Relaxed structures: LiBaInCl6

Films of LiBaInCl6 with (11-20) faces were cut to different thicknesses. Each has the bulk's composition, and bare surfaces. The in-plane lattice was held at the bulk's, and all atoms relaxed.

LiBaInCl6 (P312), relaxed in PBEsol:
{"group": "P312", "cell": {"a": 6.574, "c": 6.571}, "sites": [["Ba", "1d", "1/3", "2/3", 0.5], ["Cl", "6l", 0.3358, 0.038, 0.7801], ["In", "1e", "2/3", "1/3", 0], ["Li", "1a", 0, 0, 0]]}

The (11-20) surface of LiBaInCl6 (P312), 6.6 Å film, relaxed in HSE06:
18
Lattice="11.5294 0 0 0 6.6513 0 0 0 18.7441" pbc="T T F"
Cl 10.872 2.296 6.278
Cl 3.785 0.851 7.131
Cl 8.142 5.862 7.643
Cl 7.439 2.482 7.694
Li 5.884 0.685 7.918
In 9.567 1.144 7.931
Ba 1.725 2.427 8.404
Cl 0.074 6.309 8.431
Cl 4.394 4.213 8.821
Cl 10.158 2.438 9.923
Cl 5.838 0.342 10.313
Ba 7.49 4.225 10.34
In 3.802 5.507 10.813
Li 0.119 5.966 10.826
Cl 2.377 0.789 11.101
Cl 1.675 4.169 11.05
Cl 9.55 5.8 11.613
Cl 5.107 4.355 12.466

The (11-20) surface of LiBaInCl6 (P312), 6.6 Å film, relaxed in PBEsol:
18
Lattice="11.3871 0 0 0 6.5712 0 0 0 18.7441" pbc="T T F"
Cl 10.723 2.277 6.318
Cl 3.682 0.739 7.301
Cl 7.333 2.42 7.722
Cl 8.03 5.726 7.671
Li 5.836 0.58 7.943
In 9.457 1.092 7.992
Ba 1.668 2.446 8.418
Cl 0.124 6.223 8.414
Cl 4.39 4.116 8.81
Cl 10.083 2.456 9.934
Cl 5.818 0.348 10.33
Ba 7.362 4.125 10.326
In 3.764 5.479 10.752
Li 0.142 5.991 10.801
Cl 1.639 4.151 11.022
Cl 2.336 0.846 11.073
Cl 9.375 5.832 11.443
Cl 5.029 4.294 12.426

The (11-20) surface of LiBaInCl6 (P312), 6.6 Å film, relaxed in r2SCAN:
18
Lattice="11.4868 0 0 0 6.6501 0 0 0 18.7441" pbc="T T F"
Cl 10.789 2.264 6.27
Cl 3.728 0.765 7.273
Cl 7.406 2.415 7.708
Cl 8.113 5.783 7.669
Li 5.882 0.593 7.939
In 9.538 1.08 7.961
Ba 1.685 2.509 8.387
Cl 0.115 6.286 8.4
Cl 4.432 4.19 8.842
Cl 10.176 2.46 9.902
Cl 5.859 0.364 10.344
Ba 7.429 4.141 10.357
In 3.795 5.57 10.783
Li 0.139 6.058 10.805
Cl 1.663 4.235 11.036
Cl 2.37 0.867 11.075
Cl 9.472 5.885 11.471
Cl 5.045 4.386 12.474

The (11-20) surface of LiBaInCl6 (P312), 9.9 Å film, relaxed in HSE06:
27
Lattice="11.5294 0 0 0 6.6513 0 0 0 22.0311" pbc="T T F"
Cl 3.978 1.759 6.378
Cl 11.222 1.382 6.465
Cl 7.731 1.593 6.972
Li 5.57 0.725 7.629
Ba 1.938 3.202 7.775
In 9.563 0.321 7.921
Cl 7.92 5.226 8.523
Cl 11.368 5.347 8.645
Cl 3.961 5.419 8.817
Cl 5.485 1.553 9.932
Cl 9.98 1.583 10.003
Cl 1.94 1.542 10.322
Li 0.124 0 11.016
In 3.822 0 11.016
Ba 7.684 3.326 11.016
Cl 1.94 5.11 11.709
Cl 9.98 5.068 12.028
Cl 5.485 5.098 12.099
Cl 3.961 1.232 13.214
Cl 11.368 1.304 13.386
Cl 7.92 1.425 13.508
In 9.563 6.331 14.11
Ba 1.938 3.449 14.256
Li 5.57 5.926 14.402
Cl 7.731 5.058 15.059
Cl 11.222 5.269 15.566
Cl 3.978 4.893 15.653

The (11-20) surface of LiBaInCl6 (P312), 9.9 Å film, relaxed in PBEsol:
27
Lattice="11.3871 0 0 0 6.5712 0 0 0 22.0311" pbc="T T F"
Cl 11.101 1.409 6.507
Cl 3.932 1.715 6.458
Cl 7.614 1.67 7.077
Li 5.511 0.603 7.693
Ba 1.924 3.153 7.85
In 9.445 0.366 7.976
Cl 7.764 5.22 8.585
Cl 11.226 5.299 8.687
Cl 3.941 5.347 8.807
Cl 5.396 1.574 9.929
Cl 9.905 1.626 10.049
Cl 1.904 1.562 10.391
Li 0.114 0 11.016
In 3.782 0 11.016
Ba 7.585 3.286 11.016
Cl 1.904 5.009 11.64
Cl 9.905 4.945 11.982
Cl 5.396 4.997 12.102
Cl 3.941 1.224 13.224
Cl 11.226 1.272 13.344
Cl 7.764 1.351 13.446
In 9.445 6.206 14.055
Ba 1.924 3.418 14.181
Li 5.511 5.968 14.338
Cl 7.614 4.902 14.954
Cl 11.101 5.162 15.524
Cl 3.932 4.856 15.573

The (11-20) surface of LiBaInCl6 (P312), 9.9 Å film, relaxed in r2SCAN:
27
Lattice="11.4868 0 0 0 6.6501 0 0 0 22.0311" pbc="T T F"
Cl 3.994 1.742 6.423
Cl 11.191 1.379 6.475
Cl 7.707 1.723 7.089
Li 5.579 0.653 7.674
Ba 1.938 3.201 7.8
In 9.524 0.36 7.957
Cl 7.817 5.314 8.561
Cl 11.291 5.339 8.665
Cl 3.956 5.421 8.803
Cl 5.443 1.576 9.942
Cl 9.99 1.622 10.035
Cl 1.927 1.56 10.359
Li 0.124 0 11.016
In 3.807 0 11.016
Ba 7.656 3.325 11.016
Cl 1.927 5.09 11.672
Cl 9.99 5.028 11.996
Cl 5.443 5.074 12.089
Cl 3.956 1.229 13.228
Cl 11.291 1.311 13.366
Cl 7.817 1.337 13.47
In 9.524 6.29 14.074
Ba 1.938 3.45 14.231
Li 5.579 5.998 14.357
Cl 7.707 4.928 14.942
Cl 3.994 4.908 15.608
Cl 11.191 5.271 15.556

The (11-20) surface of LiBaInCl6 (P312), 13.1 Å film, relaxed in HSE06:
36
Lattice="11.5294 0 0 0 6.6513 0 0 0 25.3181" pbc="T T F"
Cl 11.384 1.912 6.67
Cl 3.919 2.39 6.717
Cl 7.875 2.919 7.23
Cl 7.646 6.326 7.482
Li 5.787 1.516 7.656
In 9.523 1.151 7.943
Ba 1.974 3.819 8.323
Cl 10.757 5.653 8.807
Cl 4.512 5.534 8.85
Cl 1.922 1.337 10.033
Ba 7.552 4.371 9.953
Cl 5.614 1.856 10.084
Cl 9.644 2.027 10.194
In 3.908 0.112 10.981
Li 0.098 6.446 11.12
Cl 2.115 4.991 11.378
Cl 9.58 5.287 12.167
Cl 5.72 5.462 12.151
Cl 11.484 1.19 13.167
Cl 3.815 1.365 13.151
Cl 7.88 1.661 13.94
Li 5.862 0.206 14.198
In 9.673 6.539 14.337
Cl 3.879 4.625 15.125
Cl 11.378 4.795 15.234
Cl 7.687 5.315 15.285
Ba 1.787 2.28 15.365
Cl 4.992 0.999 16.511
Cl 10.277 1.117 16.468
Ba 7.739 2.833 16.995
In 3.758 5.5 17.375
Li 0.022 5.135 17.662
Cl 1.881 0.325 17.836
Cl 2.11 3.732 18.088
Cl 9.683 4.262 18.601
Cl 5.619 4.739 18.648

The (11-20) surface of LiBaInCl6 (P312), 13.1 Å film, relaxed in PBEsol:
36
Lattice="11.3871 0 0 0 6.5712 0 0 0 25.3181" pbc="T T F"
Cl 11.301 1.906 6.776
Cl 3.846 2.401 6.82
Cl 7.776 2.92 7.273
Cl 7.532 6.256 7.498
Li 5.702 1.47 7.733
In 9.403 1.162 8.009
Ba 1.932 3.818 8.414
Cl 4.496 5.477 8.863
Cl 10.577 5.555 8.866
Cl 1.873 1.305 10.026
Ba 7.47 4.359 9.959
Cl 5.584 1.857 10.132
Cl 9.521 2.012 10.27
In 3.872 0.118 10.997
Li 0.072 6.387 11.118
Cl 2.089 4.908 11.396
Cl 9.466 5.192 12.165
Cl 5.665 5.372 12.171
Cl 11.358 1.199 13.147
Cl 3.772 1.379 13.153
Cl 7.783 1.663 13.922
Li 5.766 0.184 14.2
In 9.565 6.454 14.322
Cl 3.827 4.559 15.048
Cl 11.278 4.714 15.186
Cl 7.567 5.266 15.292
Ba 1.777 2.212 15.359
Cl 4.883 1.017 16.452
Cl 10.19 1.095 16.455
Ba 7.626 2.753 16.904
In 3.71 5.409 17.309
Li 0.009 5.101 17.585
Cl 1.838 0.315 17.82
Cl 2.083 3.651 18.045
Cl 9.54 4.17 18.498
Cl 5.607 4.665 18.542

The (11-20) surface of LiBaInCl6 (P312), 13.1 Å film, relaxed in r2SCAN:
36
Lattice="11.4868 0 0 0 6.6501 0 0 0 25.3181" pbc="T T F"
Cl 11.378 1.889 6.718
Cl 3.886 2.388 6.759
Cl 7.865 2.936 7.229
Cl 7.594 6.332 7.459
Li 5.767 1.502 7.671
In 9.479 1.148 7.958
Ba 1.941 3.836 8.367
Cl 10.667 5.612 8.824
Cl 4.522 5.507 8.861
Cl 1.906 1.284 9.997
Ba 7.536 4.39 9.951
Cl 5.618 1.844 10.1
Cl 9.611 2.004 10.222
In 3.904 0.097 10.987
Li 0.086 6.449 11.122
Cl 2.112 4.962 11.417
Cl 9.545 5.261 12.185
Cl 5.707 5.439 12.175
Cl 11.45 1.211 13.143
Cl 3.802 1.389 13.133
Cl 7.855 1.688 13.901
Li 5.83 0.201 14.196
In 9.647 6.553 14.331
Cl 3.867 4.646 15.096
Cl 11.362 4.806 15.218
Cl 7.65 5.366 15.321
Ba 1.792 2.26 15.367
Cl 4.924 1.038 16.494
Cl 10.266 1.143 16.457
Ba 7.684 2.814 16.952
In 3.736 5.502 17.36
Li 0.023 5.148 17.647
Cl 1.851 0.318 17.859
Cl 2.122 3.714 18.089
Cl 9.63 4.262 18.559
Cl 5.634 4.761 18.601
